Tetragonal Mg4Cd4S4Te3Se from first principles

This crystal was modelled from MgCdSSe (P4/mmm; itself made from MgCdS2 by substitution) by replacing 75% of the Se by Te in an ordered pattern.

Method
Structure relaxed by r2SCAN in a DFT program. Relaxed separately: PBEsol and the machine-learned potential PET-MAD-S 1.6.

Computing times, on virtual CPUs of a shared Intel Xeon server
Method | k-points | One run
r2SCAN | 5×5×5 | 1.9 min on 2 CPUs
PBEsol | 5×5×5 | 2 min on 1 CPU
r2SCAN+D3(BJ) | 5×5×5 | 2.7 min on 1 CPU
HSE06 | 5×5×5 | 3.3 min on 12 CPUs
PET-MAD-S 1.6 | n/a | under 1 s on 1 CPU
One run is the wall time to compute the 16-atom cell from scratch, at fixed geometry with those k-points, plus any analysis of its bands, orbitals and charges, which differs between methods.

A machine-learned potential finds that this structure, once disturbed, distorts and gains at least 101 meV per atom. The formation energy's elemental references include the S8 molecule. The density of states is a broadened average over interpolated bands, and can be 20% or more from the value at the Fermi level itself.

Structure
The crystal is tetragonal (I4/mmm). Its primitive cell in fractional coordinates:
a, b, c = 8.02, 8.02, 8.024 Å; α, β, γ = 119.98°, 60.02°, 90°
Mg 0.9939 0.0061 0.5121
Mg 0 0.5 0.5
Mg 0.5 0 0.5
Mg 0.5061 0.4939 0.4879
S 0.75 0.25 0.5
S 0.75 0.75 0.5
S 0.25 0.25 0.5
S 0.25 0.75 0.5
Te 0.25 0.75 0
Te 0.25 0.25 0
Te 0.75 0.75 0
Se 0.75 0.25 0
Cd 0.995 0.005 0
Cd 0.995 0.495 0
Cd 0.505 0.005 0
Cd 0.505 0.495 0

Properties
Formation energy (eV/atom): r2SCAN gives −0.882, PBEsol gives −0.723, PET-MAD-S 1.6 gives −0.896
Volume per atom (Å³): r2SCAN gives 22.82, PBEsol gives 22.23, PET-MAD-S 1.6 gives 22.82
Bulk modulus (GPa): PBEsol gives 67, PET-MAD-S 1.6 gives 64
Density of states within 0.4 eV of E_F (states/eV per atom): r2SCAN gives 0.11, PBEsol gives 0.13

It has no band gap in r2SCAN. It has none in HSE06 either.

Stability
At 0 K, PBEsol finds it unstable, with imaginary vibration at the zone centre (down to 65i cm⁻¹).